Monoclinic Hf3TiS3Se5 from first principles

The starting structure is that of HfSe2 (P-3m1), with 3/8 of the Se replaced by S and 1/4 of the Hf replaced by Ti in one ordered arrangement.

Method
We optimised the atoms and lattice with plane-wave r2SCAN+D3(BJ) in our DFT code, keeping the symmetry. We then ran the hybrid HSE06+D3(BJ) (our DFT code) on the result. For comparison we relaxed it with rVV10 (our DFT code).

Computing times, on virtual CPUs of a shared AMD EPYC server
Method | k-points | One run
r2SCAN+D3(BJ) (our DFT code) | 4×7×2 | 1.7 min on 1 CPU
r2SCAN+D3(BJ) (VASP) | 4×7×2 | not given
rVV10 (our DFT code) | 4×7×2 | 73 s on 1 CPU
TM (VASP) | 4×7×2 | not given
r2SCAN+rVV10 (our DFT code) | 4×7×2 | 64 s on 1 CPU
HISS (our DFT code) | 3×5×2 | 1.9 min on 2 CPUs
HSE06+D3(BJ) (our DFT code) | 3×5×2 | 96 s on 2 CPUs
One run is the wall time to compute the 12-atom cell from scratch, at fixed geometry with those k-points, plus any analysis of its bands, orbitals and charges, which differs between methods. Semilocal runs correct the energies, forces and stresses of HISS (our DFT code) and HSE06+D3(BJ) (our DFT code) for a coarse k-mesh, and a single run's time leaves them out.

The formation energy's elemental references include the S8 molecule. The HSE06+D3(BJ) k-mesh is coarse, which can put its gap about 0.05 eV off.

Structure
The crystal is monoclinic (Pm). Its primitive cell in fractional coordinates:
a, b, c = 6.064, 3.66, 12.653 Å; α, β, γ = 90°, 89.38°, 90°
S 0.7729 0 0.8387
S 0.7653 0.5 0.5879
S 0.2266 0.5 0.4141
Ti 0.0001 0 0.9976
Se 0.2541 0.5 0.9212
Se 0.265 0 0.6657
Se 0.729 0 0.3352
Se 0.2502 0 0.1607
Se 0.7494 0.5 0.0759
Hf 0.9975 0.5 0.7529
Hf 0.9973 0 0.5013
Hf 0.9924 0.5 0.249

Ti has 1 S at 2.45 and 5 Se at 2.57 to 2.58 Å.

Properties
Property | r2SCAN+D3(BJ) | HSE06+D3(BJ) | rVV10
Band gap (eV) | 0.43 | 0.90 | 0.16
Formation energy (eV/atom) | −1.604 | n/a | −1.374
Volume per atom (Å³) | 23.40 | n/a | 23.92
Harmonic-mean hole mass (m_e) | 0.59 | 0.27 | n/a
Highest TO phonon at Γ (cm⁻¹) | n/a | n/a | 299

In r2SCAN+D3(BJ) the gap is indirect; the valence edge is mainly Se p; the conduction edge is mainly Ti d. The hybrid HISS in our DFT code disagrees on the band gap, giving 1.24 eV.

Stability
At 0 K, rVV10 finds it unstable, with imaginary vibration at the zone centre (down to 142i cm⁻¹).